Relaxed structures from a DFT study of Ru on As's site in As2Se3 (P21/c)

They can include metastable forms and reference structures, such as a clean host or a free molecule. Learned potentials proposed many of the starting structures, and made any amorphous part.

A periodic cell (As23RuSe36, atomic moments summing to 0.9 μB), relaxed in r2SCAN+rVV10:
60
Lattice="0 9.9959 0 0.1042 0 12.0943 12.9675 0 0.0064" pbc="T T T"
As 3.738 6.765 0.144
As 8.093 6.733 0.151
As 12.444 6.763 0.156
Se 0.073 8.869 1.122
Se 4.423 8.818 1.168
Se 8.754 8.8 1.155
Se 6.278 1.949 1.449
Se 1.835 2.038 1.381
Se 10.658 2.011 1.541
Se 6.562 5.902 1.86
Se 10.937 5.916 1.886
Se 2.207 5.976 1.869
As 5.973 8.021 2.848
As 10.325 8.045 2.843
As 1.634 8.122 2.827
As 0.534 3.033 3.178
As 4.902 2.968 3.224
As 9.182 2.987 3.227
Se 8.572 0.845 4.19
Se 12.976 0.904 4.183
Se 4.313 0.878 4.273
Se 4.576 7.003 4.574
Se 8.941 6.999 4.569
Se 0.255 7.072 4.556
Se 2.195 3.83 4.778
Se 6.474 3.764 4.892
Se 10.686 3.723 4.953
As 7.145 1.702 5.935
As 2.721 1.802 5.914
As 11.462 1.68 5.962
As 5.996 8.199 6.181
As 10.348 8.206 6.175
As 1.65 8.265 6.184
Se 2.299 6.198 7.208
Se 6.662 6.156 7.244
Se 11.003 6.159 7.225
Se 8.622 2.94 7.575
Se 4.124 2.973 7.554
Se 12.697 2.958 7.57
Se 4.5 9.043 7.908
Se 0.143 9.083 7.926
Se 8.815 9.056 7.89
As 3.857 6.939 8.902
As 8.231 6.941 8.912
As 12.543 6.945 8.92
Ru 11.063 2.049 9.17
As 7.203 1.917 9.272
As 2.652 2.028 9.26
Se 6.598 4 10.287
Se 2.079 4.137 10.27
Se 10.836 4.139 10.328
Se 11.115 7.933 10.633
Se 2.466 7.991 10.613
Se 6.818 7.957 10.627
Se 9.155 1.288 10.669
Se 12.648 1.304 10.728
Se 4.238 1.191 10.901
As 0.491 3.298 11.914
As 4.991 3.197 11.961
As 9.387 3.306 12.064

A periodic cell (As23RuSe36, charge +2, atomic moments summing to 0.8 μB), relaxed in r2SCAN+rVV10:
60
Lattice="0 9.9959 0 0.1042 0 12.0943 12.9675 0 0.0064" pbc="T T T"
As 8.046 6.75 0.149
As 3.742 6.817 0.147
As 12.469 6.781 0.164
Se 8.75 8.789 1.174
Se 0.044 8.878 1.167
Se 4.392 8.864 1.192
Se 6.244 2.018 1.436
Se 1.88 2.093 1.436
Se 10.663 1.997 1.535
Se 6.507 5.933 1.857
Se 10.931 5.896 1.855
Se 2.218 5.988 1.867
As 1.657 8.115 2.848
As 5.95 8.05 2.866
As 10.306 7.999 2.859
As 9.168 2.979 3.249
As 0.473 3.071 3.211
As 4.92 3.052 3.227
Se 8.567 0.82 4.17
Se 4.301 0.948 4.247
Se 12.957 0.896 4.157
Se 4.55 7.02 4.584
Se 8.914 6.951 4.579
Se 0.272 7.055 4.567
Se 2.108 3.873 4.809
Se 6.558 3.781 4.871
Se 10.691 3.705 4.964
As 11.413 1.594 5.897
As 7.148 1.689 5.917
As 2.697 1.82 5.876
As 10.344 8.14 6.174
As 1.676 8.239 6.188
As 5.97 8.222 6.184
Se 2.295 6.185 7.25
Se 11.019 6.115 7.257
Se 6.609 6.177 7.264
Se 12.665 2.933 7.519
Se 4.096 2.969 7.535
Se 8.64 2.905 7.556
Se 8.832 9.031 7.884
Se 0.128 9.09 7.907
Se 4.47 9.075 7.905
As 8.184 6.949 8.925
As 3.853 6.986 8.932
As 12.568 6.96 8.924
Ru 11.211 2.023 9.218
As 7.23 1.885 9.26
As 2.63 2.08 9.258
Se 6.649 3.984 10.252
Se 1.993 4.175 10.263
Se 10.971 4.054 10.363
Se 12.822 1.175 10.632
Se 9.229 1.252 10.623
Se 11.112 7.907 10.642
Se 2.445 8.033 10.63
Se 6.802 8.008 10.631
Se 4.189 1.239 10.903
As 0.54 3.195 11.936
As 4.996 3.266 11.915
As 9.397 3.241 12.073

A periodic cell (As23RuSe36, charge +3), relaxed in r2SCAN+rVV10:
60
Lattice="0 9.9959 0 0.1042 0 12.0943 12.9675 0 0.0064" pbc="T T T"
As 8.282 6.726 0.243
As 3.998 6.957 0.195
As 0.112 6.702 0.422
Se 1.138 3.429 1.047
Se 0.333 9.012 1.101
Se 9.03 8.789 1.203
Se 4.719 9.002 1.198
Se 6.159 2.282 1.48
Se 10.404 2.027 1.613
Se 6.707 5.983 1.933
Se 11.384 5.994 2.021
Se 2.398 6.314 1.973
As 6.212 8.132 2.903
As 10.683 8.15 2.858
As 1.898 8.517 2.887
As 8.933 3.074 3.316
As 4.854 3.291 3.301
As 0.04 3.353 3.314
Se 0.123 1.02 3.914
Se 8.144 0.914 4.072
Se 4.163 1.165 4.186
Se 9.314 7.129 4.628
Se 4.732 7.167 4.601
Se 0.522 7.39 4.594
Se 1.919 4.095 4.721
Se 6.456 3.925 5.032
Se 10.52 3.413 5.136
As 11.117 1.087 5.367
As 2.556 2.043 5.797
As 6.905 1.735 5.968
As 6.166 8.347 6.206
As 10.794 8.11 6.273
As 1.911 8.444 6.304
Se 2.55 6.308 7.208
Se 7.029 6.351 7.241
Se 11.296 5.991 7.275
Se 4.033 3.116 7.48
Se 11.997 1.548 7.572
Se 8.502 2.77 7.749
Se 9.077 9.243 7.807
Se 4.738 9.144 7.989
Se 0.44 8.971 8.189
As 12.903 6.655 8.916
As 4.123 7.01 8.938
As 8.519 7.116 8.976
Ru 10.181 1.118 9.075
As 2.747 1.826 9.079
As 6.708 2.085 9.319
Se 1.488 3.753 9.808
Se 6.373 4.264 10.243
Se 10.976 3.321 10.28
Se 2.695 8.057 10.625
Se 11.462 9.913 10.613
Se 11.336 7.49 10.654
Se 7.037 7.975 10.688
Se 8.344 1.172 10.926
Se 4.189 1.385 10.977
As 0.176 2.381 11.286
As 9.23 3.189 12.03
As 4.837 3.494 11.964

A periodic cell (As23RuSe36, charge +2, net moment 1 μB), relaxed in HSE06:
60
Lattice="0 9.9959 0 0.1042 0 12.0943 12.9675 0 0.0064" pbc="T T T"
As 3.744 6.817 0.139
As 8.061 6.769 0.138
As 12.448 6.816 0.146
Se 4.41 8.847 1.182
Se 8.729 8.804 1.165
Se 0.033 8.886 1.166
Se 6.212 2.041 1.471
Se 1.88 2.11 1.51
Se 10.645 2.014 1.58
Se 10.926 5.945 1.831
Se 2.196 6.024 1.834
Se 6.526 5.954 1.831
As 5.957 8.047 2.85
As 10.293 8.032 2.837
As 1.652 8.132 2.825
As 4.886 3.073 3.24
As 9.148 3.006 3.257
As 0.459 3.087 3.258
Se 8.56 0.866 4.176
Se 12.922 0.932 4.195
Se 4.256 0.978 4.237
Se 0.286 7.088 4.545
Se 4.568 7.035 4.564
Se 8.934 6.986 4.558
Se 6.512 3.784 4.869
Se 2.075 3.852 4.864
Se 10.66 3.716 4.977
As 11.334 1.605 5.886
As 7.094 1.704 5.895
As 2.688 1.802 5.897
As 5.966 8.21 6.176
As 10.335 8.161 6.166
As 1.67 8.251 6.179
Se 10.998 6.147 7.245
Se 2.295 6.213 7.234
Se 6.626 6.184 7.247
Se 4.086 2.944 7.55
Se 8.56 2.884 7.504
Se 12.57 2.912 7.552
Se 8.808 9.028 7.858
Se 0.112 9.072 7.882
Se 4.474 9.058 7.887
As 3.863 6.978 8.901
As 8.185 6.957 8.904
As 12.544 6.966 8.902
As 7.265 1.863 9.257
Ru 11.313 1.944 9.316
As 2.668 2.04 9.273
Se 6.674 3.927 10.273
Se 2.008 4.118 10.289
Se 11.095 3.97 10.432
Se 12.947 1.131 10.631
Se 9.29 1.257 10.597
Se 11.116 7.918 10.617
Se 2.479 8.011 10.606
Se 6.814 7.986 10.616
Se 4.212 1.226 10.919
As 5.007 3.248 11.917
As 0.58 3.139 11.956
As 9.442 3.221 12.071

A periodic cell (As23RuSe36, charge +1, net moment 2 μB), relaxed in HSE06:
60
Lattice="0 9.9959 0 0.1042 0 12.0943 12.9675 0 0.0064" pbc="T T T"
As 3.746 6.785 0.144
As 8.086 6.753 0.146
As 12.458 6.797 0.155
Se 4.419 8.814 1.186
Se 8.749 8.785 1.177
Se 0.069 8.867 1.155
Se 1.805 2.078 1.416
Se 6.267 2.009 1.47
Se 10.639 2.058 1.554
Se 6.552 5.939 1.837
Se 10.932 5.947 1.846
Se 2.206 6.006 1.849
As 10.321 8.038 2.845
As 1.642 8.116 2.833
As 5.97 8.03 2.852
As 4.928 3.013 3.243
As 0.516 3.073 3.223
As 9.161 3.018 3.255
Se 8.578 0.878 4.178
Se 12.942 0.946 4.193
Se 4.339 0.924 4.265
Se 4.589 7.026 4.574
Se 8.958 7.009 4.573
Se 0.282 7.083 4.559
Se 2.181 3.806 4.805
Se 6.511 3.771 4.893
Se 10.674 3.738 4.96
As 7.138 1.7 5.913
As 11.385 1.665 5.906
As 2.747 1.773 5.898
As 1.666 8.244 6.192
As 5.988 8.197 6.187
As 10.359 8.18 6.185
Se 2.309 6.197 7.222
Se 6.651 6.173 7.25
Se 11.014 6.153 7.245
Se 4.12 2.927 7.552
Se 8.591 2.906 7.557
Se 12.666 2.866 7.556
Se 4.489 9.039 7.893
Se 8.817 9.031 7.867
Se 0.148 9.057 7.907
As 12.566 6.949 8.907
As 3.864 6.954 8.896
As 8.213 6.951 8.904
Ru 11.081 2.138 9.236
As 7.207 1.91 9.267
As 2.712 1.972 9.268
Se 6.632 3.981 10.287
Se 2.072 4.068 10.252
Se 10.783 4.136 10.348
Se 9.158 1.259 10.642
Se 11.144 7.917 10.62
Se 2.489 7.982 10.61
Se 6.828 7.952 10.622
Se 12.659 1.32 10.724
Se 4.291 1.2 10.915
As 5.016 3.219 11.947
As 0.53 3.272 11.925
As 9.349 3.22 12.081

A periodic cell (As23RuSe36, net moment 1 μB), relaxed in HSE06:
60
Lattice="0 9.9959 0 0.1042 0 12.0943 12.9675 0 0.0064" pbc="T T T"
As 8.099 6.743 0.155
As 3.741 6.768 0.151
As 12.438 6.774 0.155
Se 0.072 8.856 1.131
Se 4.42 8.808 1.173
Se 8.75 8.795 1.162
Se 1.803 2.04 1.386
Se 6.252 1.981 1.47
Se 10.646 2.048 1.544
Se 6.561 5.933 1.845
Se 10.928 5.947 1.868
Se 2.203 6.002 1.857
As 5.973 8.031 2.841
As 1.627 8.123 2.823
As 10.319 8.055 2.836
As 0.534 3.041 3.184
As 4.906 2.983 3.241
As 9.192 3.001 3.233
Se 8.575 0.881 4.186
Se 12.977 0.935 4.2
Se 4.314 0.908 4.282
Se 4.596 7.03 4.57
Se 8.958 7.032 4.568
Se 0.267 7.095 4.553
Se 2.189 3.812 4.776
Se 6.48 3.763 4.89
Se 10.691 3.721 4.953
As 7.145 1.714 5.925
As 11.444 1.684 5.943
As 2.72 1.796 5.905
As 5.995 8.197 6.188
As 10.35 8.207 6.185
As 1.65 8.253 6.191
Se 2.297 6.198 7.209
Se 6.665 6.169 7.242
Se 10.992 6.168 7.228
Se 4.098 2.941 7.557
Se 8.604 2.908 7.564
Se 12.66 2.927 7.58
Se 0.143 9.047 7.918
Se 4.491 9.02 7.896
Se 8.808 9.037 7.876
As 3.855 6.931 8.888
As 8.232 6.942 8.9
As 12.537 6.932 8.908
Ru 11.063 2.052 9.197
As 7.24 1.907 9.289
As 2.663 2.001 9.267
Se 6.613 3.97 10.303
Se 2.082 4.092 10.273
Se 10.839 4.127 10.328
Se 6.835 7.928 10.622
Se 11.134 7.918 10.623
Se 2.488 7.96 10.608
Se 9.165 1.292 10.685
Se 12.637 1.321 10.746
Se 4.26 1.194 10.892
As 0.489 3.281 11.909
As 4.993 3.191 11.953
As 9.399 3.301 12.045

A periodic cell (As23RuSe36, charge -1), relaxed in HSE06:
60
Lattice="0 9.9959 0 0.1042 0 12.0943 12.9675 0 0.0064" pbc="T T T"
As 12.414 6.76 0.137
As 3.735 6.733 0.15
As 8.116 6.756 0.15
Se 0.076 8.843 1.11
Se 4.407 8.781 1.171
Se 8.75 8.817 1.156
Se 1.782 1.999 1.339
Se 6.291 1.95 1.481
Se 10.674 2.054 1.518
Se 6.587 5.934 1.844
Se 2.184 5.975 1.846
Se 10.902 5.964 1.865
As 5.971 8.026 2.837
As 1.607 8.097 2.816
As 10.322 8.082 2.831
As 0.533 2.988 3.148
As 9.244 3.009 3.228
As 4.964 2.935 3.276
Se 8.641 0.895 4.217
Se 12.978 0.895 4.176
Se 4.359 0.865 4.304
Se 0.243 7.065 4.544
Se 4.616 7.004 4.572
Se 8.961 7.062 4.568
Se 2.199 3.761 4.739
Se 6.527 3.748 4.925
Se 10.754 3.728 4.935
As 2.711 1.757 5.895
As 7.26 1.73 5.987
As 11.509 1.713 5.993
As 1.64 8.214 6.183
As 5.996 8.185 6.197
As 10.353 8.233 6.191
Se 2.271 6.147 7.198
Se 6.689 6.161 7.249
Se 10.978 6.177 7.22
Se 4.081 2.901 7.543
Se 12.772 2.89 7.588
Se 8.712 2.942 7.659
Se 0.165 9.034 7.919
Se 4.467 8.979 7.896
Se 8.811 9.058 7.884
As 3.836 6.877 8.872
As 12.522 6.919 8.907
As 8.252 6.951 8.903
Ru 10.944 2.103 9.108
As 7.231 1.946 9.305
As 2.652 1.966 9.273
Se 6.583 3.991 10.342
Se 2.145 4.068 10.272
Se 10.766 4.169 10.296
Se 2.485 7.918 10.599
Se 6.838 7.931 10.618
Se 11.138 7.946 10.612
Se 9.181 1.333 10.654
Se 12.579 1.348 10.723
Se 4.304 1.161 10.88
As 0.459 3.253 11.861
As 4.98 3.147 11.979
As 9.395 3.33 12.046

A periodic cell (As23RuSe36, charge -2, net moment 1 μB), relaxed in HSE06:
60
Lattice="0 9.9959 0 0.1042 0 12.0943 12.9675 0 0.0064" pbc="T T T"
As 12.175 6.734 0.079
As 8.226 6.825 0.134
As 3.744 6.742 0.162
Se 12.95 8.715 1.222
Se 4.378 8.768 1.217
Se 8.587 8.85 1.297
Se 1.938 2.085 1.414
Se 6.28 1.961 1.471
Se 10.763 2.053 1.547
Se 2.204 5.934 1.846
Se 6.567 5.905 1.79
Se 10.738 5.918 1.913
As 5.961 7.947 2.858
As 1.562 8.004 2.888
As 10.194 8.022 2.897
As 4.921 2.978 3.224
As 9.294 3.046 3.191
As 0.613 3.072 3.174
Se 8.65 0.917 4.149
Se 4.311 0.89 4.243
Se 0.086 0.978 4.183
Se 0.181 6.935 4.592
Se 4.569 6.94 4.594
Se 8.809 7.019 4.61
Se 2.261 3.805 4.792
Se 6.506 3.749 4.865
Se 10.764 3.83 4.898
As 7.179 1.693 5.878
As 2.734 1.756 5.898
As 11.489 1.751 5.906
As 5.967 8.128 6.184
As 10.224 8.283 6.155
As 1.348 7.94 6.446
Se 2.554 5.978 7.194
Se 11.007 6.337 7.227
Se 6.621 6.117 7.278
Se 4.189 2.835 7.54
Se 8.65 2.84 7.506
Se 12.687 3.029 7.554
Se 4.491 8.991 7.899
Se 8.669 9.034 7.867
Se 12.348 9.903 7.957
As 12.713 7.61 8.404
As 3.924 6.893 8.912
As 8.236 6.924 8.895
As 7.408 1.791 9.28
Ru 11.365 1.888 9.26
As 2.724 1.962 9.261
Se 6.75 3.861 10.284
Se 2.179 4.078 10.251
Se 10.895 4.071 10.282
Se 2.458 7.865 10.597
Se 6.855 7.914 10.625
Se 9.357 1.148 10.652
Se 12.934 1.27 10.83
Se 10.837 7.887 10.761
Se 4.308 1.147 10.894
As 5.072 3.155 11.911
As 0.615 3.307 11.935
As 9.49 3.196 11.969

A periodic cell (As23RuSe36, charge -3), relaxed in HSE06:
60
Lattice="0 9.9959 0 0.1042 0 12.0943 12.9675 0 0.0064" pbc="T T T"
As 12.166 6.758 0.077
As 3.719 6.722 0.175
As 8.209 6.799 0.16
Se 4.367 8.752 1.221
Se 12.946 8.753 1.198
Se 1.907 2.113 1.323
Se 8.575 8.839 1.3
Se 6.311 1.948 1.464
Se 10.8 2.078 1.519
Se 6.558 5.9 1.818
Se 2.168 5.94 1.859
Se 10.75 5.941 1.926
As 1.534 8.028 2.881
As 5.948 7.95 2.872
As 10.185 8.042 2.911
As 0.627 3.066 3.118
As 9.334 3.055 3.177
As 5.014 2.927 3.293
Se 0.124 0.971 4.116
Se 8.727 0.913 4.151
Se 4.357 0.848 4.277
Se 4.568 6.94 4.617
Se 0.159 6.977 4.604
Se 8.801 7.037 4.619
Se 2.296 3.782 4.736
Se 6.605 3.697 4.941
Se 10.809 3.845 4.871
As 2.696 1.739 5.877
As 11.564 1.776 5.893
As 7.37 1.665 5.961
As 5.974 8.116 6.215
As 10.216 8.298 6.194
As 1.315 7.979 6.467
Se 2.522 5.997 7.163
Se 10.99 6.327 7.226
Se 6.618 6.089 7.295
Se 4.136 2.809 7.524
Se 12.796 2.982 7.515
Se 8.895 2.79 7.666
Se 4.494 8.976 7.926
Se 8.655 9.008 7.914
Se 12.273 9.922 7.952
As 12.661 7.638 8.424
As 3.898 6.86 8.898
As 8.237 6.881 8.917
Ru 11.145 1.93 9.102
As 7.419 1.812 9.318
As 2.663 1.943 9.261
Se 2.217 4.081 10.218
Se 10.795 4.112 10.219
Se 6.736 3.883 10.311
Se 2.447 7.84 10.597
Se 6.838 7.869 10.64
Se 9.348 1.174 10.673
Se 12.797 1.34 10.778
Se 10.819 7.916 10.765
Se 4.322 1.145 10.87
As 0.548 3.317 11.844
As 5.051 3.139 11.924
As 9.489 3.229 11.968

A periodic cell (As23RuSe36, charge +3), relaxed in HSE06:
60
Lattice="0 9.9959 0 0.1042 0 12.0943 12.9675 0 0.0064" pbc="T T T"
As 9.486 3.199 0.068
As 8.067 6.824 0.112
As 3.77 6.857 0.138
As 12.481 6.848 0.157
Se 8.736 8.849 1.156
Se 0.015 8.923 1.196
Se 4.42 8.889 1.183
Se 6.227 2.144 1.482
Se 1.753 2.219 1.643
Se 10.594 1.928 1.727
Se 6.544 6.002 1.811
Se 10.938 5.981 1.818
Se 2.21 6.076 1.821
As 5.969 8.087 2.844
As 10.272 8.057 2.838
As 1.687 8.167 2.825
As 4.861 3.22 3.178
As 9.068 3.002 3.328
As 0.227 3.137 3.402
Se 4.1 1.111 4.059
Se 8.469 0.877 4.23
Se 12.803 0.93 4.275
Se 8.906 6.984 4.537
Se 0.323 7.092 4.525
Se 4.574 7.071 4.549
Se 6.433 3.825 4.882
Se 1.906 3.908 4.927
Se 10.616 3.727 5.017
As 6.963 1.727 5.905
As 2.659 1.837 5.853
As 11.218 1.608 5.975
As 10.319 8.139 6.147
As 1.717 8.219 6.161
As 5.972 8.247 6.157
Se 10.958 6.121 7.247
Se 2.346 6.205 7.248
Se 6.624 6.233 7.239
Se 4.137 2.947 7.468
Se 8.434 2.934 7.453
Se 12.495 2.924 7.596
Se 0.088 9.025 7.814
Se 8.813 9.075 7.82
Se 4.469 9.104 7.861
As 12.543 6.933 8.861
As 3.902 7.026 8.899
As 8.181 7.023 8.893
As 2.863 1.84 9.174
As 7.256 1.947 9.278
Ru 11.401 1.856 9.367
Se 2.028 3.891 10.203
Se 6.709 4.017 10.282
Se 12.95 0.685 10.49
Se 9.34 1.333 10.575
Se 11.146 7.916 10.596
Se 2.491 8.024 10.599
Se 6.816 8.052 10.606
Se 11.565 3.729 10.774
Se 4.396 1.206 10.894
As 0.702 2.671 11.741
As 5.035 3.288 11.882

A periodic cell (As23RuSe36, charge +1), relaxed in HSE06:
60
Lattice="0 9.9959 0 0.1042 0 12.0943 12.9675 0 0.0064" pbc="T T T"
As 3.755 6.791 0.141
As 8.085 6.751 0.14
As 12.439 6.769 0.152
Se 0.057 8.843 1.149
Se 8.743 8.801 1.15
Se 4.422 8.828 1.173
Se 1.887 2.049 1.48
Se 6.196 2.007 1.485
Se 10.638 2.017 1.535
Se 6.548 5.949 1.835
Se 10.925 5.942 1.859
Se 2.222 6.013 1.854
As 5.973 8.044 2.842
As 10.303 8.043 2.831
As 1.649 8.125 2.828
As 0.515 3.046 3.224
As 4.837 3.034 3.227
As 9.165 2.983 3.218
Se 8.534 0.866 4.161
Se 12.955 0.922 4.214
Se 4.24 0.947 4.256
Se 4.584 7.041 4.562
Se 8.943 7.007 4.558
Se 0.284 7.096 4.557
Se 6.456 3.777 4.85
Se 10.664 3.699 4.945
Se 2.1 3.838 4.858
As 11.346 1.608 5.889
As 7.061 1.71 5.876
As 2.699 1.805 5.926
As 5.986 8.202 6.182
As 10.335 8.186 6.17
As 1.658 8.269 6.193
Se 2.301 6.223 7.223
Se 6.646 6.169 7.236
Se 10.984 6.159 7.229
Se 8.524 2.889 7.475
Se 12.521 2.917 7.573
Se 4.099 2.967 7.559
Se 4.494 9.049 7.893
Se 8.8 9.031 7.861
Se 0.114 9.063 7.913
As 8.211 6.943 8.892
As 12.53 6.945 8.901
As 3.867 6.965 8.896
As 7.263 1.878 9.248
Ru 11.305 1.931 9.348
As 2.663 2.066 9.277
Se 6.651 3.927 10.284
Se 2.063 4.144 10.316
Se 10.986 4.045 10.374
Se 9.274 1.276 10.597
Se 11.125 7.907 10.626
Se 2.487 7.987 10.61
Se 6.83 7.954 10.613
Se 12.939 1.276 10.728
Se 4.213 1.216 10.903
As 4.994 3.219 11.934
As 0.581 3.296 12.029
As 9.429 3.267 12.022

A periodic cell (As23RuSe36, charge +3), relaxed in HSE06:
60
Lattice="0 9.9959 0 0.1042 0 12.0943 12.9675 0 0.0064" pbc="T T T"
As 8.287 6.744 0.244
As 3.989 6.956 0.209
As 0.115 6.74 0.434
Se 1.09 3.47 1.075
Se 0.33 9.026 1.119
Se 9.036 8.786 1.22
Se 4.695 8.994 1.206
Se 6.144 2.3 1.482
Se 10.378 2.031 1.63
Se 6.706 6.019 1.916
Se 11.399 6.031 2.013
Se 2.375 6.344 1.961
As 6.201 8.146 2.892
As 10.688 8.162 2.864
As 1.889 8.524 2.891
As 8.926 3.074 3.323
As 4.87 3.308 3.308
As 12.99 3.348 3.328
Se 0.088 1.026 3.913
Se 8.12 0.939 4.071
Se 4.184 1.195 4.192
Se 4.764 7.183 4.607
Se 9.336 7.158 4.627
Se 0.533 7.402 4.596
Se 1.913 4.069 4.702
Se 6.456 3.925 5.037
Se 10.49 3.393 5.15
As 11.087 1.084 5.342
As 2.571 2.038 5.783
As 6.899 1.748 5.97
As 6.17 8.356 6.213
As 10.78 8.141 6.281
As 1.926 8.442 6.295
Se 2.532 6.321 7.211
Se 7.04 6.373 7.242
Se 11.284 6.042 7.282
Se 4.001 3.099 7.48
Se 11.963 1.495 7.556
Se 8.494 2.74 7.742
Se 9.072 9.231 7.793
Se 4.722 9.114 7.98
Se 0.454 8.977 8.172
As 12.91 6.69 8.897
As 4.111 7.002 8.928
As 8.525 7.132 8.969
Ru 10.18 1.107 9.058
As 2.752 1.812 9.088
As 6.735 2.055 9.317
Se 1.492 3.705 9.86
Se 11.037 3.232 10.306
Se 6.383 4.212 10.25
Se 11.358 7.53 10.638
Se 2.714 8.038 10.625
Se 11.469 9.903 10.593
Se 7.059 7.969 10.688
Se 8.374 1.158 10.904
Se 4.193 1.375 10.969
As 0.212 2.325 11.334
As 9.259 3.155 11.997
As 4.835 3.469 11.952

A periodic cell (As23RuSe36, charge +2, net moment 1 μB), relaxed in DD-RSH-CAM:
60
Lattice="0 9.9959 0 0.1042 0 12.0943 12.9675 0 0.0064" pbc="T T T"
As 8.066 6.719 0.154
As 12.444 6.747 0.155
As 3.772 6.75 0.17
Se 0.017 8.835 1.179
Se 4.425 8.804 1.187
Se 8.704 8.766 1.198
Se 1.856 2.041 1.422
Se 6.262 1.994 1.468
Se 10.639 2.025 1.543
Se 6.536 5.919 1.848
Se 10.906 5.899 1.837
Se 2.2 6 1.855
As 5.976 8.026 2.85
As 10.306 8 2.817
As 1.637 8.11 2.837
As 0.518 3.044 3.194
As 4.906 3.021 3.225
As 9.19 2.998 3.242
Se 4.292 0.938 4.24
Se 8.593 0.876 4.189
Se 12.95 0.934 4.208
Se 4.567 7.045 4.58
Se 8.956 7.043 4.612
Se 0.254 7.096 4.561
Se 2.145 3.835 4.787
Se 6.503 3.776 4.871
Se 10.719 3.751 4.926
As 7.129 1.716 5.902
As 11.42 1.699 5.934
As 2.739 1.822 5.895
As 5.947 8.246 6.178
As 10.363 8.225 6.207
As 1.636 8.274 6.186
Se 2.258 6.216 7.247
Se 11.01 6.176 7.229
Se 6.577 6.209 7.275
Se 8.584 2.908 7.542
Se 4.136 2.984 7.523
Se 12.669 2.941 7.576
Se 0.136 9.082 7.914
Se 4.436 9.102 7.871
Se 8.79 9.05 7.874
As 3.85 7.004 8.858
As 8.197 6.966 8.896
As 12.564 6.951 8.892
As 2.729 2.006 9.235
Ru 11.127 2.064 9.231
As 7.228 1.892 9.266
Se 6.648 3.963 10.286
Se 2.107 4.072 10.271
Se 10.88 4.079 10.346
Se 6.815 7.94 10.633
Se 11.119 7.864 10.633
Se 9.166 1.249 10.663
Se 12.729 1.246 10.735
Se 2.496 7.948 10.654
Se 4.325 1.192 10.853
As 0.559 3.208 11.921
As 5.019 3.198 11.937
As 9.373 3.234 12.06

A periodic cell (As23RuSe36, charge +1, net moment 2 μB), relaxed in DD-RSH-CAM:
60
Lattice="0 9.9959 0 0.1042 0 12.0943 12.9675 0 0.0064" pbc="T T T"
As 3.747 6.786 0.145
As 8.086 6.754 0.148
As 12.46 6.799 0.157
Se 4.418 8.815 1.187
Se 8.748 8.786 1.178
Se 0.067 8.869 1.156
Se 1.804 2.073 1.414
Se 6.267 2.007 1.471
Se 10.637 2.057 1.553
Se 6.552 5.941 1.838
Se 10.935 5.948 1.848
Se 2.207 6.007 1.848
As 10.319 8.038 2.846
As 1.641 8.116 2.833
As 5.968 8.031 2.853
As 4.927 3.014 3.242
As 0.517 3.071 3.22
As 9.163 3.019 3.251
Se 8.578 0.881 4.177
Se 12.943 0.949 4.199
Se 4.339 0.925 4.265
Se 4.59 7.025 4.574
Se 8.96 7.008 4.573
Se 0.283 7.081 4.558
Se 2.182 3.807 4.801
Se 6.508 3.773 4.891
Se 10.674 3.74 4.958
As 7.133 1.702 5.908
As 11.385 1.671 5.909
As 2.749 1.776 5.897
As 1.666 8.242 6.192
As 5.988 8.196 6.187
As 10.359 8.179 6.185
Se 2.31 6.196 7.222
Se 11.013 6.153 7.245
Se 6.651 6.172 7.25
Se 4.122 2.931 7.551
Se 8.584 2.905 7.553
Se 12.658 2.88 7.562
Se 4.489 9.038 7.893
Se 8.816 9.032 7.866
Se 0.15 9.054 7.907
As 12.566 6.946 8.906
As 3.863 6.954 8.896
As 8.212 6.952 8.904
Ru 11.082 2.132 9.242
As 7.206 1.911 9.267
As 2.716 1.972 9.266
Se 6.632 3.98 10.289
Se 2.078 4.066 10.253
Se 10.786 4.142 10.349
Se 9.148 1.254 10.65
Se 11.144 7.912 10.619
Se 2.491 7.983 10.61
Se 6.829 7.952 10.622
Se 12.665 1.313 10.733
Se 4.294 1.199 10.913
As 5.016 3.216 11.948
As 0.53 3.269 11.921
As 9.352 3.222 12.073

A periodic cell (As23RuSe36, net moment 1 μB), relaxed in DD-RSH-CAM:
60
Lattice="0 9.9959 0 0.1042 0 12.0943 12.9675 0 0.0064" pbc="T T T"
As 8.098 6.744 0.156
As 3.742 6.77 0.153
As 12.439 6.779 0.157
Se 0.071 8.861 1.133
Se 4.42 8.81 1.175
Se 8.749 8.794 1.165
Se 1.801 2.037 1.385
Se 6.253 1.981 1.47
Se 10.648 2.046 1.547
Se 6.561 5.935 1.846
Se 10.929 5.948 1.867
Se 2.204 6.001 1.857
As 5.972 8.032 2.842
As 1.626 8.121 2.822
As 10.318 8.054 2.836
As 0.536 3.042 3.184
As 4.905 2.984 3.237
As 9.193 3.003 3.231
Se 8.575 0.885 4.185
Se 12.975 0.94 4.205
Se 4.314 0.911 4.282
Se 4.597 7.028 4.57
Se 8.959 7.031 4.568
Se 0.269 7.092 4.553
Se 2.191 3.814 4.773
Se 6.476 3.765 4.888
Se 10.69 3.727 4.951
As 7.139 1.714 5.92
As 11.444 1.694 5.943
As 2.722 1.799 5.905
As 1.65 8.25 6.19
As 5.995 8.196 6.188
As 10.35 8.206 6.185
Se 2.297 6.198 7.21
Se 6.665 6.169 7.243
Se 10.992 6.167 7.23
Se 4.1 2.944 7.555
Se 8.594 2.912 7.559
Se 12.663 2.929 7.585
Se 0.145 9.043 7.918
Se 4.492 9.016 7.896
Se 8.807 9.036 7.875
As 3.854 6.93 8.89
As 8.23 6.942 8.901
As 12.536 6.931 8.91
Ru 11.054 2.057 9.197
As 7.241 1.904 9.287
As 2.668 1.999 9.266
Se 6.617 3.966 10.302
Se 2.086 4.089 10.271
Se 10.842 4.135 10.327
Se 6.836 7.929 10.623
Se 11.136 7.922 10.623
Se 2.49 7.961 10.61
Se 9.157 1.282 10.694
Se 12.634 1.317 10.757
Se 4.263 1.192 10.892
As 0.487 3.271 11.9
As 4.995 3.188 11.952
As 9.407 3.294 12.039
